Relaxed structures: Ti3InN

In Ti3InN, a fraction x of the In atoms was replaced by Al. Every composition used one cell of 10 atoms with 2 of these sites, and the atoms and the lattice relaxed.

Ti3InN (Pm-3m), relaxed in vdW-DF-cx (VASP):
{"group": "Pm-3m", "cell": {"a": 4.159}, "sites": [["In", "1a", 0, 0, 0], ["N", "1b", 0.5, 0.5, 0.5], ["Ti", "3c", 0, 0.5, 0.5]]}

Ti3InN (Pm-3m), relaxed in LAK (VASP):
{"group": "Pm-3m", "cell": {"a": 4.236}, "sites": [["In", "1a", 0, 0, 0], ["N", "1b", 0.5, 0.5, 0.5], ["Ti", "3c", 0, 0.5, 0.5]]}

Ti3InN (Pm-3m), relaxed in OFR2 (VASP):
{"group": "Pm-3m", "cell": {"a": 4.166}, "sites": [["In", "1a", 0, 0, 0], ["N", "1b", 0.5, 0.5, 0.5], ["Ti", "3c", 0, 0.5, 0.5]]}

Ti6AlInN2 (Fm-3m), relaxed in r2SCAN (our DFT code):
{"group": "Fm-3m", "cell": {"a": 8.297}, "sites": [["Al", "4a", 0, 0, 0], ["In", "4b", 0, 0, 0.5], ["N", "8c", 0.25, 0.25, 0.25], ["Ti", "24d", 0, 0.25, 0.25]]}

Ti6AlInN2 (Fm-3m), relaxed in PBEsol (our DFT code):
{"group": "Fm-3m", "cell": {"a": 8.239}, "sites": [["Al", "4a", 0, 0, 0], ["In", "4b", 0, 0, 0.5], ["N", "8c", 0.25, 0.25, 0.25], ["Ti", "24d", 0, 0.25, 0.25]]}

Ti6AlInN2 (Fm-3m), relaxed in vdW-DF-cx (VASP):
{"group": "Fm-3m", "cell": {"a": 8.259}, "sites": [["Al", "4a", 0, 0, 0], ["In", "4b", 0, 0, 0.5], ["N", "8c", 0.25, 0.25, 0.25], ["Ti", "24d", 0, 0.25, 0.25]]}

Ti6AlInN2 (Fm-3m), relaxed in LAK (VASP):
{"group": "Fm-3m", "cell": {"a": 8.384}, "sites": [["Al", "4a", 0, 0, 0], ["In", "4b", 0, 0, 0.5], ["N", "8c", 0.25, 0.25, 0.25], ["Ti", "24d", 0, 0.25, 0.25]]}

Ti6AlInN2 (Fm-3m), relaxed in OFR2 (VASP):
{"group": "Fm-3m", "cell": {"a": 8.268}, "sites": [["Al", "4a", 0, 0, 0], ["In", "4b", 0, 0, 0.5], ["N", "8c", 0.25, 0.25, 0.25], ["Ti", "24d", 0, 0.25, 0.25]]}

Ti6AlInN2 (Fm-3m), relaxed in HISS (our DFT code):
{"group": "Fm-3m", "cell": {"a": 8.228}, "sites": [["Al", "4a", 0, 0, 0], ["In", "4b", 0, 0, 0.5], ["N", "8c", 0.25, 0.25, 0.25], ["Ti", "24d", 0, 0.25, 0.25]]}

Ti6AlInN2 (Fm-3m), relaxed in HSE06 (our DFT code):
{"group": "Fm-3m", "cell": {"a": 8.256}, "sites": [["Al", "4a", 0, 0, 0], ["In", "4b", 0, 0, 0.5], ["N", "8c", 0.25, 0.25, 0.25], ["Ti", "24d", 0, 0.25, 0.25]]}

Ti6AlInN2 (Fm-3m), relaxed in LDA (CP2K):
{"group": "Fm-3m", "cell": {"a": 8.17}, "sites": [["Al", "4a", 0, 0, 0], ["In", "4b", 0, 0, 0.5], ["N", "8c", 0.25, 0.25, 0.25], ["Ti", "24d", 0, 0.25, 0.25]]}

Ti3AlN (Pm-3m), relaxed in OFR2 (VASP):
{"group": "Pm-3m", "cell": {"a": 4.099}, "sites": [["Al", "1a", 0, 0, 0], ["N", "1b", 0.5, 0.5, 0.5], ["Ti", "3c", 0, 0.5, 0.5]]}

Ti3AlN (Pm-3m), relaxed in HISS (our DFT code):
{"group": "Pm-3m", "cell": {"a": 4.077}, "sites": [["Al", "1a", 0, 0, 0], ["N", "1b", 0.5, 0.5, 0.5], ["Ti", "3c", 0, 0.5, 0.5]]}

Ti3AlN (Pm-3m), relaxed in HSE06 (our DFT code):
{"group": "Pm-3m", "cell": {"a": 4.091}, "sites": [["Al", "1a", 0, 0, 0], ["N", "1b", 0.5, 0.5, 0.5], ["Ti", "3c", 0, 0.5, 0.5]]}
